Relaxed structures: NbWS2Te2

One point defect at a time was put into NbWS2Te2: Nb vacancy; W-on-Te antisite; Te interstitial. The perfect cell has 24 atoms. Its lattice was held, and the atoms relaxed.

NbWS2Te2 (P-6m2), relaxed in rev-vdW-DF2 (VASP):
{"group": "P-6m2", "cell": {"a": 3.319, "c": 13.646}, "sites": [["Nb", "1a", 0, 0, 0], ["S", "2g", 0, 0, 0.388], ["Te", "2h", "1/3", "2/3", 0.1498], ["W", "1d", "1/3", "2/3", 0.5]]}

A neutral Nb vacancy in NbWS2Te2 (P-6m2), 24-atom cell, relaxed in rev-vdW-DF2 (VASP):
{"group": "P-6m2", "cell": {"a": 6.638, "c": 13.646}, "sites": [["Nb", "3j", 0.0102, 0.5051, 0], ["S", "2g", 0, 0, 0.3882], ["S", "6n", 0.5, 0.0001, 0.3879], ["Te", "2i", "2/3", "1/3", 0.1412], ["Te", "6n", 0.162, 0.3241, 0.1497], ["W", "1f", "2/3", "1/3", 0.5], ["W", "3k", 0.1668, 0.3336, 0.5]]}

A neutral W-on-Te antisite in NbWS2Te2 (P-6m2), 24-atom cell, relaxed in rev-vdW-DF2 (VASP):
24
Lattice="6.638 0 0 -3.319 5.7487 0 0 0 13.6465" pbc="T T T"
Te 3.302 1.898 2.012
Te -1.656 4.812 2.01
Te 1.623 4.81 2.005
Te -0.015 1.922 2.081
S 3.307 0.002 5.32
S 1.653 2.879 5.317
S 4.962 2.879 5.317
S 3.307 5.745 5.317
W -0.012 1.918 6.834
W 3.307 1.917 6.85
W -1.67 4.793 6.85
W 1.647 4.793 6.85
S 3.307 0.002 8.376
S 6.626 0.013 8.372
S 1.639 2.871 8.372
S 4.976 2.871 8.372
Te 3.309 1.904 11.578
Te -1.66 4.806 11.577
Te 1.627 4.801 11.576
W -0.027 1.936 11.883
Nb 3.302 0.008 13.636
Nb -0.016 0.071 13.629
Nb 1.592 2.847 13.633
Nb -1.625 2.853 13.64

A neutral Te interstitial in NbWS2Te2 (P-6m2), 24-atom cell, relaxed in rev-vdW-DF2 (VASP):
25
Lattice="6.638 0 0 -3.319 5.7487 0 0 0 13.6465" pbc="T T T"
Te -1.659 5.569 1.17
Te 1.66 5.706 1.727
Te -0.021 2.786 1.78
Te 3.341 2.786 1.78
Te 1.66 0.65 3.625
S 4.979 1.954 5.598
S 0.037 4.821 5.654
S 3.283 4.821 5.654
S 1.66 2.058 5.776
W -1.659 3.872 7.14
W -0.022 1.001 7.165
W 3.342 1.001 7.165
W 1.66 3.92 7.246
S 1.66 1.938 8.678
S 4.979 1.966 8.66
S -0.036 4.851 8.686
S 3.356 4.851 8.686
Te 0.046 2.817 11.27
Te 3.274 2.817 11.27
Te 1.66 5.659 11.329
Te -1.659 5.668 11.441
Nb -1.659 3.51 13.216
Nb -0.122 0.993 13.283
Nb 3.442 0.993 13.283
Nb 1.66 3.738 13.353
